Relaxed structures: GdScO3

In GdScO3, every Gd atom was replaced by Y, La or Lu. Each began in the structure of GdScO3, and the atoms and the lattice relaxed within its symmetry.

GdScO3 (P3m1), spin-polarized, unstable to distortion according to a learned potential, relaxed in PBEsol (VASP):
{"group": "P3m1", "cell": {"a": 3.553, "c": 5.69}, "sites": [["Gd", "1c", "2/3", "1/3", 0.225], ["O", "1a", 0, 0, 0.3725], ["O", "1b", "1/3", "2/3", 0.9995], ["O", "1c", "2/3", "1/3", 0.6721], ["Sc", "1a", 0, 0, 0.731]]}

YScO3 (P3m1), unstable to distortion according to a learned potential, relaxed in PBEsol (VASP):
{"group": "P3m1", "cell": {"a": 3.513, "c": 5.662}, "sites": [["O", "1a", 0, 0, 0.3689], ["O", "1b", "1/3", "2/3", 0.0016], ["O", "1c", "2/3", "1/3", 0.6676], ["Sc", "1a", 0, 0, 0.7329], ["Y", "1c", "2/3", "1/3", 0.229]]}

LuScO3 (P3m1), relaxed in PBEsol (VASP):
{"group": "P3m1", "cell": {"a": 3.468, "c": 5.642}, "sites": [["Lu", "1c", "2/3", "1/3", 0.235], ["O", "1a", 0, 0, 0.366], ["O", "1b", "1/3", "2/3", 0.0002], ["O", "1c", "2/3", "1/3", 0.6609], ["Sc", "1a", 0, 0, 0.7379]]}

LuScO3 (P3m1), held on the lattice of GdScO3, relaxed in PBEsol (VASP):
{"group": "P3m1", "cell": {"a": 3.553, "c": 5.69}, "sites": [["Lu", "1c", "2/3", "1/3", 0.2356], ["O", "1a", 0, 0, 0.3652], ["O", "1b", "1/3", "2/3", 0.0052], ["O", "1c", "2/3", "1/3", 0.6621], ["Sc", "1a", 0, 0, 0.7319]]}
